Relaxed structures from a DFT study of Ta on B's site in BAs (F-43m)

They can include metastable forms and reference structures, such as a clean host or a free molecule. Learned potentials proposed many of the starting structures, and made any amorphous part.

A periodic cell (As27B26Ta, charge +2), relaxed in r2SCAN:
54
Lattice="-7.1767 0 7.1767 0 7.1767 7.1767 -7.1767 7.1767 0" pbc="T T T"
B -4.818 4.823 0.005
Ta -0.521 0.54 0.581
B -4.76 2.384 2.378
B -7.119 4.694 2.439
B -4.691 7.117 2.442
As -3.574 3.576 3.563
As -5.964 5.966 3.577
As -8.334 8.339 3.582
B -7.132 2.429 4.707
B -2.378 2.382 4.744
B -2.429 7.129 4.706
B -4.818 0.02 4.812
B -9.558 4.787 4.774
B -4.769 4.768 4.766
B -0.014 4.822 4.811
B -7.147 7.151 4.779
As -10.73 8.358 5.944
As -8.353 10.734 5.944
As -5.968 3.584 5.954
As -8.361 5.973 5.963
As -3.586 5.968 5.952
As -5.97 8.363 5.963
B -4.699 2.441 7.103
B -2.439 4.702 7.102
B -7.149 4.783 7.148
B -4.779 7.153 7.149
B -9.547 7.172 7.163
B -7.168 9.55 7.162
As -8.348 3.598 8.329
As -10.733 5.963 8.343
As -3.594 8.352 8.33
As -5.961 10.738 8.343
As -5.972 5.976 8.353
As -8.361 8.365 8.355
As -10.758 10.762 8.362
As -12.813 8.509 8.508
As -8.505 12.818 8.498
B -7.166 7.171 9.548
B -9.557 4.761 9.555
B -4.784 4.79 9.557
B -14.319 9.578 9.564
B -9.552 9.555 9.557
B -9.57 14.328 9.558
As -8.358 5.965 10.728
As -5.963 8.364 10.729
As -10.752 8.365 10.761
As -13.142 10.803 10.787
As -8.361 10.755 10.759
As -10.797 13.15 10.786
B -11.96 9.563 11.953
As -8.493 8.49 12.86
As -10.798 10.804 13.129
As -13.266 13.274 13.246
B -9.588 9.589 14.307

A periodic cell (As27B26Ta), relaxed in r2SCAN:
54
Lattice="-7.1767 0 7.1767 0 7.1767 7.1767 -7.1767 7.1767 0" pbc="T T T"
B -2.406 4.769 2.409
B -4.777 7.176 2.425
B -7.18 9.574 2.425
As -3.607 3.567 3.589
As -6.001 5.975 3.581
As -8.378 8.352 3.58
B -9.586 4.774 4.814
B -4.791 4.797 4.77
B -7.186 7.168 4.795
B -2.436 7.154 4.802
B -9.552 9.561 4.767
B -4.795 9.561 4.805
B -7.205 11.925 4.811
Ta -6.028 1.143 6.025
As -5.943 3.723 6.034
As -8.383 5.972 5.99
As -3.607 5.957 5.985
As -10.622 8.412 6.04
As -5.993 8.362 5.987
As -8.4 10.745 5.986
B -7.204 4.789 7.218
B -9.561 7.15 7.222
B -4.801 7.163 7.187
B -7.191 9.554 7.188
B -2.426 9.56 7.195
B -11.864 9.652 7.238
B -9.585 11.947 7.192
B -4.796 11.932 7.198
As -8.354 13.162 8.306
As -8.386 3.565 8.381
As -10.786 5.968 8.383
As -5.996 5.968 8.382
As -8.388 8.359 8.384
As -3.596 8.36 8.377
As -10.739 10.799 8.441
As -5.993 10.755 8.38
As -13.153 8.376 8.47
B -7.228 7.13 9.545
B -4.783 9.569 9.529
B -9.571 9.547 9.606
B -11.989 11.964 9.609
B -7.202 11.955 9.566
B -9.569 14.33 9.561
As -6.009 8.353 10.559
As -8.397 5.961 10.79
As -10.772 8.36 10.793
As -13.175 10.762 10.798
As -8.384 10.77 10.776
As -10.766 13.151 10.776
B -4.833 7.17 11.865
B -7.226 9.507 11.873
As -10.781 10.756 13.175
As -8.521 8.232 13.298
As -13.333 13.015 13.338

A periodic cell (As27B26Ta, atomic moments summing to 1.2 μB), relaxed in r2SCAN:
54
Lattice="-7.1767 0 7.1767 0 7.1767 7.1767 -7.1767 7.1767 0" pbc="T T T"
B -2.403 4.776 2.408
B -4.78 7.165 2.436
B -7.19 9.575 2.436
As -3.6 3.578 3.592
As -5.998 5.967 3.589
As -8.386 8.356 3.588
B -4.777 4.807 4.777
B -7.187 7.167 4.799
B -2.434 7.158 4.8
B -9.545 9.577 4.774
B -4.797 9.559 4.804
B -7.198 11.926 4.807
Ta -6.048 1.125 6.043
As -5.986 3.736 5.987
As -8.385 5.97 5.991
As -3.598 5.963 5.991
As -10.617 8.367 5.984
As -5.992 8.362 5.99
As -8.393 10.755 5.99
B -7.212 4.799 7.218
B -9.556 7.143 7.218
B -4.798 7.166 7.19
B -11.916 9.617 7.211
B -7.189 9.556 7.19
B -2.428 9.569 7.191
B -9.584 11.947 7.2
B -4.789 11.928 7.192
As -8.356 13.161 8.338
As -8.386 3.568 8.383
As -10.787 5.969 8.383
As -5.995 5.97 8.383
As -8.386 8.36 8.383
As -3.593 8.36 8.38
As -10.765 10.767 8.413
As -5.995 10.758 8.383
As -13.215 8.317 8.513
B -4.777 9.576 9.545
B -7.214 7.141 9.561
B -9.583 9.542 9.594
B -11.99 11.95 9.595
B -7.204 11.953 9.575
B -9.571 14.328 9.569
As -5.995 8.361 10.608
As -8.389 5.967 10.792
As -10.777 8.356 10.789
As -13.177 10.758 10.792
As -8.393 10.768 10.761
As -10.764 13.139 10.761
B -4.755 7.158 11.904
B -7.224 9.587 11.911
B -9.586 11.946 11.986
As -8.516 8.283 13.245
As -10.782 10.753 13.174
As -13.276 13.02 13.276

A periodic cell (As27B26Ta, charge -2), relaxed in r2SCAN:
54
Lattice="-7.1767 0 7.1767 0 7.1767 7.1767 -7.1767 7.1767 0" pbc="T T T"
B -2.407 4.763 2.392
B -4.796 7.179 2.412
B -7.182 9.559 2.419
As -3.603 3.572 3.587
As -5.98 5.964 3.595
As -8.386 8.37 3.596
B -9.582 4.774 4.811
B -4.756 4.806 4.791
B -2.445 7.141 4.789
B -7.183 7.167 4.797
B -9.543 9.59 4.787
B -4.799 9.559 4.798
B -7.192 11.933 4.801
Ta -6.037 1.181 5.991
As -8.379 5.968 5.994
As -3.588 5.955 5.993
As -5.99 8.362 5.993
As -10.615 8.453 6.031
As -8.389 10.773 5.993
As -5.841 3.733 6.072
B -7.184 4.781 7.194
B -9.563 7.163 7.204
B -4.795 7.16 7.194
B -7.188 9.561 7.194
B -2.432 9.556 7.172
B -11.832 9.682 7.231
B -4.796 11.935 7.166
B -9.559 11.969 7.233
As -8.38 3.557 8.359
As -10.791 5.973 8.364
As -6.001 5.956 8.38
As -13.242 8.304 8.45
As -8.391 8.359 8.384
As -3.592 8.361 8.389
As -5.985 10.766 8.385
As -8.323 13.203 8.372
As -10.73 10.785 8.466
B -7.23 7.115 9.535
B -9.563 9.556 9.621
B -4.797 9.563 9.56
B -11.978 11.967 9.619
B -7.197 11.952 9.595
B -9.579 14.329 9.598
As -6.045 8.329 10.576
As -8.397 5.952 10.773
As -10.779 8.349 10.78
As -13.182 10.76 10.782
As -8.364 10.752 10.79
As -10.79 13.17 10.799
B -4.858 7.13 11.919
B -7.362 9.4 11.865
As -8.538 8.278 13.187
As -10.781 10.756 13.173
As -13.308 13.025 13.265

A periodic cell (As27B26Ta, charge -2, atomic moments summing to 1.1 μB), relaxed in r2SCAN:
54
Lattice="-7.1767 0 7.1767 0 7.1767 7.1767 -7.1767 7.1767 0" pbc="T T T"
B -2.412 4.766 2.404
B -4.793 7.179 2.423
B -7.182 9.572 2.431
As -3.614 3.569 3.596
As -5.994 5.968 3.586
As -8.385 8.362 3.588
B -9.579 4.77 4.813
B -4.788 4.798 4.793
B -2.446 7.147 4.794
B -7.187 7.167 4.799
B -9.556 9.571 4.787
B -4.797 9.559 4.803
B -7.193 11.93 4.804
Ta -6.036 1.191 5.987
As -8.383 5.968 5.998
As -3.599 5.953 5.989
As -10.647 8.406 6.016
As -5.992 8.362 5.993
As -8.394 10.763 5.989
As -5.899 3.732 6.078
B -7.195 4.793 7.22
B -9.569 7.161 7.213
B -4.796 7.161 7.192
B -7.193 9.56 7.191
B -2.426 9.555 7.182
B -4.798 11.933 7.183
B -9.565 11.965 7.217
B -11.881 9.661 7.288
As -8.33 13.199 8.326
As -8.385 3.561 8.376
As -10.795 5.972 8.379
As -5.998 5.965 8.387
As -8.39 8.358 8.387
As -3.592 8.362 8.386
As -10.72 10.79 8.43
As -5.994 10.765 8.384
As -13.153 8.397 8.482
B -7.221 7.126 9.545
B -4.797 9.561 9.549
B -9.567 9.559 9.612
B -11.973 11.956 9.604
B -7.211 11.96 9.579
B -9.568 14.322 9.577
As -6.018 8.327 10.597
As -8.398 5.958 10.78
As -10.775 8.352 10.783
As -13.178 10.762 10.788
As -8.37 10.756 10.783
As -10.768 13.155 10.777
B -4.836 7.087 11.893
B -7.353 9.416 11.852
As -8.53 8.273 13.202
As -10.777 10.755 13.179
As -13.238 13.04 13.219

A periodic cell (As27B26Ta, charge -4), relaxed in r2SCAN:
54
Lattice="-7.1767 0 7.1767 0 7.1767 7.1767 -7.1767 7.1767 0" pbc="T T T"
B -2.408 4.774 2.393
B -4.798 7.185 2.416
B -7.175 9.56 2.419
As -3.606 3.573 3.592
As -5.983 5.966 3.586
As -8.39 8.373 3.587
B -9.576 4.777 4.815
B -4.766 4.806 4.805
B -7.187 7.169 4.794
B -2.438 7.151 4.803
B -9.55 9.59 4.802
B -4.8 9.556 4.805
B -7.203 11.917 4.803
Ta -6.002 1.19 5.928
As -8.383 5.973 6.001
As -3.59 5.956 5.99
As -5.99 8.366 6.001
As -10.653 8.502 6.044
As -8.397 10.766 5.989
As -5.846 3.711 6.07
B -7.173 4.781 7.201
B -9.581 7.191 7.193
B -4.794 7.159 7.192
B -7.195 9.561 7.192
B -2.419 9.551 7.182
B -4.799 11.936 7.182
B -9.555 11.976 7.228
B -11.861 9.683 7.323
As -8.32 13.211 8.344
As -8.377 3.56 8.37
As -10.797 5.982 8.368
As -5.994 5.958 8.385
As -8.394 8.36 8.384
As -3.588 8.366 8.386
As -5.988 10.768 8.387
As -13.135 8.412 8.469
As -10.712 10.805 8.456
B -7.216 7.134 9.529
B -9.559 9.566 9.626
B -4.794 9.555 9.552
B -11.957 11.966 9.621
B -7.214 11.954 9.597
B -9.574 14.321 9.595
As -6.032 8.325 10.6
As -8.392 5.963 10.771
As -10.774 8.349 10.783
As -8.36 10.732 10.806
As -13.181 10.76 10.782
As -10.793 13.175 10.805
B -5.009 6.947 11.848
B -7.413 9.341 11.846
As -8.515 8.274 13.198
As -10.775 10.755 13.186
As -13.253 13.017 13.189

A periodic cell (As27B26Ta, charge -3, atomic moments summing to 0.6 μB), relaxed in r2SCAN:
54
Lattice="-7.1767 0 7.1767 0 7.1767 7.1767 -7.1767 7.1767 0" pbc="T T T"
B -2.411 4.765 2.388
B -4.79 7.181 2.418
B -7.176 9.563 2.419
As -3.607 3.57 3.592
As -5.982 5.97 3.592
As -8.386 8.372 3.593
B -9.581 4.774 4.817
B -4.761 4.807 4.8
B -2.439 7.143 4.798
B -7.186 7.17 4.797
B -9.549 9.593 4.8
B -4.798 9.557 4.802
B -7.21 11.916 4.798
Ta -5.996 1.195 5.943
As -8.382 5.972 5.997
As -3.588 5.956 5.993
As -5.992 8.364 5.997
As -8.398 10.769 5.993
As -5.836 3.713 6.074
As -10.642 8.509 6.063
B -7.176 4.776 7.194
B -9.579 7.181 7.193
B -4.795 7.16 7.193
B -7.195 9.561 7.193
B -2.425 9.551 7.175
B -4.8 11.93 7.173
B -9.555 11.978 7.236
B -11.836 9.695 7.316
As -8.378 3.557 8.361
As -10.796 5.977 8.362
As -5.999 5.956 8.379
As -8.398 8.357 8.38
As -3.592 8.363 8.389
As -5.992 10.766 8.387
As -8.325 13.215 8.363
As -13.146 8.39 8.46
As -10.71 10.815 8.474
B -7.234 7.119 9.525
B -9.558 9.564 9.624
B -4.8 9.554 9.561
B -11.965 11.971 9.623
B -7.205 11.957 9.596
B -9.578 14.329 9.601
As -6.047 8.314 10.585
As -8.402 5.953 10.768
As -10.77 8.35 10.785
As -8.363 10.745 10.798
As -13.181 10.761 10.785
As -10.789 13.172 10.801
B -4.984 6.975 11.858
B -7.394 9.368 11.854
As -8.522 8.274 13.188
As -10.778 10.752 13.181
As -13.254 13.011 13.182

A periodic cell (As27B26Ta, charge -1, atomic moments summing to 0.6 μB), relaxed in r2SCAN:
54
Lattice="-7.1767 0 7.1767 0 7.1767 7.1767 -7.1767 7.1767 0" pbc="T T T"
B -2.406 4.772 2.408
B -4.782 7.178 2.426
B -7.18 9.573 2.428
As -3.604 3.573 3.588
As -5.994 5.969 3.583
As -8.384 8.36 3.584
B -4.783 4.8 4.778
B -7.187 7.167 4.795
B -2.435 7.158 4.801
B -9.549 9.571 4.775
B -4.796 9.561 4.803
B -7.197 11.931 4.811
Ta -6.04 1.136 6.016
As -5.94 3.733 6.029
As -8.385 5.97 5.992
As -3.599 5.956 5.986
As -10.617 8.405 6.021
As -5.992 8.362 5.989
As -8.397 10.756 5.986
B -7.205 4.793 7.214
B -9.559 7.151 7.216
B -4.797 7.163 7.189
B -11.884 9.642 7.223
B -7.191 9.557 7.189
B -2.426 9.56 7.185
B -9.583 11.948 7.206
B -4.795 11.933 7.185
As -8.348 13.169 8.319
As -8.386 3.565 8.377
As -10.788 5.971 8.378
As -5.998 5.965 8.383
As -8.389 8.359 8.384
As -3.593 8.362 8.38
As -10.752 10.778 8.432
As -5.989 10.759 8.381
As -13.194 8.343 8.476
B -7.223 7.132 9.545
B -4.784 9.569 9.539
B -9.572 9.549 9.607
B -11.985 11.96 9.607
B -7.204 11.952 9.574
B -9.571 14.326 9.57
As -6.01 8.347 10.569
As -8.392 5.965 10.788
As -10.773 8.355 10.79
As -13.178 10.763 10.794
As -8.373 10.758 10.779
As -10.774 13.157 10.778
B -4.809 7.175 11.886
B -7.234 9.508 11.891
B -9.583 11.948 11.985
As -10.778 10.757 13.173
As -8.523 8.24 13.276
As -13.326 13.02 13.321

A periodic cell (As27B26Ta, charge +1, atomic moments summing to 0.6 μB), relaxed in r2SCAN:
54
Lattice="-7.1767 0 7.1767 0 7.1767 7.1767 -7.1767 7.1767 0" pbc="T T T"
B -2.399 4.777 2.409
B -4.775 7.164 2.434
B -7.19 9.577 2.434
As -3.599 3.577 3.588
As -6.004 5.972 3.584
As -8.382 8.35 3.583
B -2.369 2.396 4.763
B -9.588 4.771 4.817
B -4.781 4.804 4.766
B -7.187 7.168 4.796
B -2.435 7.151 4.801
B -4.797 9.559 4.807
B -7.205 11.922 4.804
Ta -6.048 1.13 6.043
As -5.97 3.729 5.997
As -8.383 5.973 5.989
As -3.606 5.961 5.99
As -10.622 8.387 5.999
As -5.994 8.361 5.988
As -8.395 10.748 5.99
B -7.209 4.792 7.218
B -9.561 7.146 7.22
B -4.801 7.165 7.187
B -11.894 9.625 7.215
B -7.19 9.554 7.187
B -2.428 9.567 7.202
B -9.589 11.943 7.19
B -4.788 11.927 7.205
As -8.365 13.155 8.333
As -8.386 3.569 8.386
As -10.784 5.967 8.387
As -5.994 5.971 8.38
As -8.387 8.362 8.381
As -3.597 8.355 8.378
As -10.753 10.783 8.43
As -5.999 10.754 8.382
As -13.178 8.35 8.509
B -4.774 9.578 9.535
B -7.218 7.14 9.554
B -9.579 9.54 9.597
B -11.994 11.956 9.599
B -7.202 11.953 9.57
B -9.574 14.331 9.566
As -5.996 8.368 10.589
As -8.389 5.967 10.791
As -10.775 8.361 10.794
As -13.172 10.757 10.796
As -8.401 10.777 10.765
As -10.76 13.134 10.766
B -4.782 7.162 11.893
B -7.216 9.567 11.887
As -10.784 10.751 13.176
As -8.521 8.264 13.273
As -13.286 13.009 13.296

A periodic cell (As64B63Ta, charge +2), relaxed in r2SCAN:
128
Lattice="-9.5689 0 9.5689 0 9.5689 9.5689 -9.5689 9.5689 0" pbc="T T T"
B -4.803 4.803 0.007
B -7.226 7.227 0.03
Ta -0.564 0.57 0.573
B -4.78 2.395 2.397
B -7.165 4.772 2.398
B -2.396 4.782 2.397
B -4.772 7.166 2.398
B -9.53 7.076 2.479
B -7.076 9.532 2.481
As -3.584 3.585 3.585
As -5.973 5.974 3.587
As -8.362 8.362 3.609
As -10.746 10.746 3.61
B -4.801 0.003 4.801
B -7.165 2.398 4.772
B -2.397 2.396 4.781
B -9.555 4.782 4.785
B -4.78 4.781 4.78
B -0.006 4.803 4.804
B -11.963 7.172 4.802
B -7.165 7.165 4.79
B -2.398 7.166 4.773
B -9.555 9.553 4.8
B -4.784 9.554 4.784
B -7.175 11.963 4.802
As -5.972 3.587 5.974
As -8.369 5.979 5.98
As -3.586 5.973 5.974
As -10.765 8.369 5.991
As -5.98 8.368 5.98
As -13.152 10.757 5.979
As -8.37 10.764 5.991
As -10.76 13.152 5.979
B -9.53 2.478 7.077
B -2.481 9.532 7.075
B -7.227 0.028 7.228
B -4.771 2.397 7.165
B -11.963 4.8 7.176
B -7.165 4.791 7.165
B -2.397 4.772 7.166
B -14.375 7.192 7.194
B -9.562 7.176 7.176
B -4.791 7.164 7.165
B -0.029 7.227 7.226
B -11.959 9.57 7.181
B -7.176 9.562 7.176
B -9.571 11.959 7.18
B -4.801 11.963 7.176
B -7.194 14.374 7.195
As -8.361 3.608 8.362
As -10.764 5.99 8.37
As -5.979 5.978 8.37
As -13.158 8.376 8.376
As -8.372 8.372 8.373
As -3.609 8.361 8.362
As -15.527 10.77 8.366
As -10.764 10.764 8.376
As -5.99 10.763 8.371
As -13.153 13.153 8.37
As -8.377 13.156 8.377
As -10.769 15.527 8.366
B -7.079 2.476 9.531
B -2.477 7.078 9.531
B -9.552 4.8 9.553
B -4.784 4.781 9.555
B -11.958 7.181 9.57
B -7.175 7.176 9.562
B -14.344 9.575 9.575
B -9.568 9.568 9.569
B -4.798 9.553 9.555
B -11.96 11.961 9.568
B -7.18 11.958 9.57
B -9.574 14.345 9.574
As -10.745 3.612 10.747
As -3.608 10.746 10.746
As -13.151 5.98 10.76
As -8.369 5.99 10.765
As -15.526 8.366 10.771
As -10.764 8.375 10.765
As -5.99 8.368 10.765
As -13.151 10.768 10.768
As -8.375 10.764 10.765
As -15.51 13.202 10.773
As -10.767 13.152 10.767
As -5.979 13.151 10.76
As -13.203 15.508 10.771
As -8.365 15.527 10.77
As -17.603 10.911 10.914
As -10.906 17.602 10.907
B -7.174 4.8 11.963
B -9.569 7.18 11.959
B -4.802 7.171 11.962
B -11.96 9.569 11.96
B -7.18 9.569 11.959
B -19.114 11.972 11.972
B -14.344 11.966 11.965
B -9.568 11.961 11.96
B -11.964 14.344 11.964
B -11.967 19.113 11.968
As -10.759 5.98 13.152
As -13.153 8.37 13.153
As -8.375 8.376 13.158
As -15.507 10.775 13.205
As -10.767 10.768 13.151
As -5.979 10.757 13.153
As -17.925 13.185 13.184
As -13.164 13.165 13.164
As -8.37 13.153 13.154
As -10.773 15.507 13.204
As -15.564 15.561 13.182
As -13.182 17.922 13.182
B -9.574 9.575 14.344
B -11.965 11.965 14.343
B -7.193 7.192 14.376
B -14.363 14.361 14.363
As -10.77 8.367 15.527
As -13.205 10.776 15.507
As -8.365 10.769 15.527
As -10.774 13.202 15.509
As -15.564 13.18 15.565
As -17.957 15.584 15.586
As -13.182 15.561 15.565
As -15.584 17.955 15.585
As -10.914 10.913 17.599
As -13.183 13.183 17.928
As -15.585 15.584 17.958
As -18.07 18.068 18.071
B -11.97 11.971 19.115

A periodic cell (As64B63Ta), relaxed in r2SCAN:
128
Lattice="-9.5689 0 9.5689 0 9.5689 9.5689 -9.5689 9.5689 0" pbc="T T T"
B -4.785 2.402 2.386
B -0.011 2.407 2.418
B -7.175 4.799 2.377
B -7.173 9.56 2.416
As -3.59 3.595 3.587
As -5.982 5.99 3.582
As -8.378 8.359 3.59
As -10.781 10.768 3.594
B -7.15 2.423 4.74
B -4.765 0.002 4.763
B -2.387 2.404 4.782
B -9.562 4.793 4.775
B -4.783 4.798 4.78
B -11.954 7.177 4.775
B -7.176 7.19 4.778
B -9.568 9.575 4.777
As -5.982 3.605 5.975
As -8.371 6.004 5.96
As -3.586 5.99 5.979
As -10.761 8.377 5.972
As -5.978 8.378 5.977
As -13.14 10.769 5.961
As -8.37 10.767 5.973
As -10.761 13.165 5.977
B -4.747 2.423 7.146
B -7.153 4.851 7.145
B -9.621 2.504 7.214
B -11.955 4.781 7.179
B -2.379 4.801 7.172
B -9.569 7.186 7.174
B -4.778 7.19 7.175
B -11.955 9.573 7.17
B -7.174 9.576 7.172
B -2.424 9.565 7.159
B -9.564 11.967 7.169
As -15.402 10.714 8.306
Ta -8.404 1.179 8.398
As -8.38 3.823 8.398
As -10.783 6.004 8.373
As -5.964 6.003 8.366
As -13.141 8.36 8.363
As -8.37 8.379 8.367
As -3.587 8.364 8.375
As -10.759 10.768 8.365
As -5.976 10.767 8.369
As -13.139 13.174 8.366
As -8.368 13.16 8.367
As -10.76 15.562 8.376
B -7.189 2.531 9.586
B -4.775 4.797 9.559
B -9.614 4.857 9.612
B -11.965 7.185 9.568
B -7.176 7.186 9.566
B -14.323 9.541 9.573
B -9.566 9.573 9.564
B -4.778 9.576 9.565
B -11.954 11.966 9.559
B -7.172 11.966 9.562
B -2.431 11.982 9.582
B -9.562 14.36 9.56
B -11.94 16.769 9.586
As -10.728 18.006 10.742
As -10.772 3.592 10.768
As -13.16 5.984 10.761
As -8.375 6.004 10.78
As -15.559 8.376 10.757
As -10.762 8.375 10.76
As -5.973 8.378 10.758
As -13.144 10.764 10.757
As -8.367 10.768 10.757
As -3.596 10.768 10.782
As -15.518 13.169 10.772
As -10.758 13.162 10.755
As -5.98 13.163 10.76
As -13.142 15.559 10.753
As -8.379 15.559 10.762
As -18.03 10.681 10.884
B -9.588 16.759 11.95
B -11.963 4.793 11.96
B -7.18 4.782 11.954
B -14.356 7.184 11.953
B -9.569 7.183 11.96
B -4.776 7.178 11.951
B -11.959 9.567 11.953
B -7.172 9.572 11.953
B -14.345 11.946 11.96
B -9.564 11.964 11.951
B -11.956 14.356 11.953
B -11.959 19.127 11.959
As -8.366 8.356 13.136
As -10.763 10.763 13.14
As -5.963 10.769 13.139
As -13.146 13.151 13.149
As -8.37 13.173 13.136
As -15.536 15.536 13.139
As -10.756 15.553 13.146
As -13.145 17.943 13.144
As -10.764 5.984 13.155
As -13.157 8.375 13.152
As -15.548 10.761 13.156
As -17.942 13.159 13.158
B -9.563 4.785 14.343
B -9.581 9.533 14.311
B -14.356 9.573 14.346
B -11.957 11.948 14.348
B -16.743 11.962 14.346
B -14.346 14.344 14.344
B -16.741 16.723 14.329
B -11.957 7.183 14.351
As -8.295 10.688 15.376
As -13.164 10.761 15.538
As -15.544 13.152 15.541
As -10.766 13.166 15.527
As -17.935 15.533 15.53
As -13.138 15.534 15.536
As -15.48 17.885 15.488
As -10.762 8.376 15.552
B -16.628 19.084 16.603
B -14.35 11.962 16.74
B -16.738 14.349 16.735
B -19.126 16.721 16.715
B -14.327 16.718 16.742
As -13.164 13.162 17.941
As -15.535 15.534 17.933
As -17.919 17.849 17.916
As -10.909 10.697 18.02
B -14.35 14.355 19.13
B -16.723 16.72 19.125

A periodic cell (As64B63Ta, charge -2), relaxed in r2SCAN:
128
Lattice="-9.5689 0 9.5689 0 9.5689 9.5689 -9.5689 9.5689 0" pbc="T T T"
B -7.17 9.565 2.408
B -9.57 11.966 2.408
As -3.583 3.589 3.576
As -5.979 5.985 3.576
As -8.368 8.36 3.584
As -10.776 10.767 3.584
B -4.776 0.005 4.771
B -2.383 2.395 4.776
B -9.565 4.791 4.773
B -4.781 4.788 4.773
B -7.175 7.186 4.776
B -9.564 9.572 4.772
As -5.974 3.591 5.967
As -8.363 5.994 5.957
As -3.584 5.984 5.974
As -10.76 8.376 5.97
As -5.974 8.374 5.971
As -13.142 10.773 5.959
As -8.37 10.766 5.969
As -10.761 13.163 5.971
B -4.736 2.418 7.143
B -7.148 4.835 7.14
B -11.963 4.79 7.173
B -2.38 4.795 7.173
B -14.349 7.176 7.174
B -9.564 7.18 7.168
B -4.775 7.188 7.173
B -11.957 9.573 7.168
B -7.172 9.573 7.167
B -2.42 9.569 7.152
B -9.564 11.966 7.167
B -9.565 16.717 7.152
Ta -8.399 1.17 8.402
As -8.349 3.776 8.38
As -10.771 5.992 8.369
As -5.962 5.995 8.358
As -13.144 8.365 8.369
As -8.369 8.377 8.363
As -3.581 8.364 8.366
As -15.36 10.782 8.386
As -10.76 10.768 8.363
As -5.975 10.767 8.364
As -13.141 13.175 8.359
As -8.37 13.163 8.364
As -10.77 15.558 8.366
B -7.083 2.481 9.529
B -9.587 4.826 9.584
B -4.777 4.793 9.564
B -11.957 7.18 9.558
B -7.173 7.18 9.558
B -14.31 9.549 9.587
B -9.566 9.572 9.56
B -4.776 9.573 9.558
B -11.957 11.965 9.559
B -7.173 11.965 9.558
B -2.421 11.975 9.556
B -9.564 14.364 9.559
B -11.94 16.768 9.586
As -10.757 3.577 10.748
As -15.557 8.377 10.749
As -13.144 15.562 10.748
As -10.699 18.011 10.72
As -13.155 5.981 10.754
As -8.375 5.993 10.766
As -10.763 8.374 10.756
As -5.974 8.376 10.753
As -13.143 10.761 10.767
As -8.369 10.768 10.755
As -3.583 10.764 10.767
As -15.534 13.17 10.771
As -10.759 13.164 10.754
As -5.976 13.162 10.755
As -8.37 15.556 10.765
As -18.07 10.631 10.875
B -11.953 4.781 11.943
B -14.356 7.183 11.945
B -9.566 7.178 11.949
B -4.78 11.962 11.944
B -7.178 14.36 11.944
B -9.586 16.758 11.948
B -11.951 19.118 11.95
B -7.18 4.792 11.959
B -4.778 7.18 11.952
B -11.959 9.572 11.95
B -7.175 9.571 11.951
B -14.347 11.956 11.96
B -9.566 11.963 11.951
B -11.957 14.36 11.951
As -10.763 5.979 13.146
As -13.158 8.374 13.147
As -8.377 8.361 13.135
As -15.547 10.759 13.149
As -10.776 10.76 13.135
As -5.965 10.771 13.137
As -17.944 13.158 13.149
As -13.152 13.159 13.149
As -8.365 13.172 13.138
As -15.548 15.555 13.149
As -10.754 15.556 13.143
As -13.149 17.952 13.143
B -9.558 4.782 14.34
B -11.957 7.181 14.345
B -7.179 7.178 14.343
B -9.6 9.538 14.297
B -14.356 9.576 14.342
B -16.743 11.963 14.341
B -11.963 11.958 14.344
B -7.154 11.982 14.305
B -14.352 14.356 14.346
B -11.957 16.748 14.341
As -8.386 10.747 15.351
As -10.763 8.372 15.546
As -13.163 10.759 15.532
As -15.548 13.158 15.539
As -10.767 13.17 15.531
As -17.945 15.542 15.532
As -13.154 15.554 15.542
As -15.532 17.944 15.528
B -7.145 9.534 16.676
B -14.35 11.963 16.734
B -9.587 12 16.669
B -16.742 14.357 16.734
As -13.163 13.163 17.937
As -15.541 15.543 17.937
As -10.885 10.691 18
As -17.992 17.819 17.979
B -14.351 14.355 19.119
B -16.729 16.718 19.123
